Crystal record: SrMnPb (P4/nmm)

This crystal was modelled from SrMnGe (P4/nmm) by replacing Ge by Pb.

We optimised the atoms and lattice with plane-wave PBEsol in VASP, keeping the symmetry. We then ran the hybrid HSE06 (our DFT code) on the result.

Computing times, on virtual CPUs of a shared AMD EPYC server
Method | k-points | One run
PBEsol (VASP) | 9×9×4 | not given
r2SCAN (GPAW) | 9×9×4 | not given
HSE06 (our DFT code) | 7×7×3 | 46 s on 6 CPUs
HISS (our DFT code) | 7×7×3 | 46 s on 6 CPUs
PBEsol+DMFT (w2dynamics) | 8×8×4 | not given
One run is the wall time to compute the 6-atom cell from scratch, at fixed geometry with those k-points, plus any analysis of its bands, orbitals and charges, which differs between methods. DMFT's k-points and times are for primitive cells, which can have fewer atoms, and one run covers its bands and all the iterations of its loop.

The cell's proportions changed by 41% as it relaxed. The formation energy's elemental references include antiferromagnetic fcc Mn. The anisotropy is the energy with the spins across an axis, as a mean over such directions, less that with them along it. Here that axis is the crystal's main axis of symmetry. It is the spin-orbit part alone, with no dipolar or shape energy, for a perfectly ordered crystal at 0 K, from the magnetic force theorem on a finer k-mesh than the one listed (in the first method, 14×14×9). In tests on 17 metals, PBEsol gave the measured sign for 16, but came within a factor of two for only 10. HSE06 tends to make a metal's bands too wide and its moments too large, so a GGA is often nearer to measurement. Bulk SrMnPb was computed with parallel spins. At its relaxed geometry under PBEsol, the lower of two antiparallel starts ends about 210 meV per magnetic atom lower, so the moment, gap and stability given are not the ground state's.

The crystal is tetragonal (P4/nmm). Its primitive cell in POSCAR format:
SrMnPb
1.0
4.6933 0 0
0 4.6933 0
0 0 7.583
Mn Pb Sr
2 2 2
Direct
0 0 0
0.5 0.5 0
0.5 0 0.7932
0 0.5 0.2068
0.5 0 0.3215
0 0.5 0.6785

Method | Formation energy (eV/atom) | Spin moment per atom (μB) | Volume per atom (Å³) | Magnetocrystalline anisotropy (positive for an easy axis), in meV/atom
PBEsol | −0.038 | 1.38 | 27.84 | −0.033
HSE06 | n/a | 1.61 | n/a | n/a

It has no band gap in PBEsol. It has none in HSE06 or HISS either. In our DFT code, PBEsol gives a magnetocrystalline anisotropy (positive for an easy axis) of −0.079 meV/atom. With levels on about a quarter more k-points along each axis than its usual fine mesh, PBEsol gives a magnetocrystalline anisotropy (positive for an easy axis) of −0.067 meV/atom. LDA in the program GPAW disagrees on the magnetocrystalline anisotropy (positive for an easy axis), giving 0.557 meV/atom. r2SCAN in our DFT code has no result, as it relaxes the parent to another structure. SCAN+rVV10 in the program VASP has no result, as it relaxes the parent to another structure. Dynamical mean-field theory (PBEsol+DMFT in w2dynamics; U = 6 eV and J = 0.76 eV on Mn d) describes the paramagnet at 600 K. Such results depend on U and J. The paramagnet is a bad metal, in which d electrons of Mn scatter too strongly to form quasiparticles, so it has no mass enhancement. It has unscreened d moments of up to 3.7 μB.

At 0 K, PBEsol finds no imaginary vibration at the zone centre, though the machine-learned potential SevenNet-0 finds a vibration that is very soft or unstable.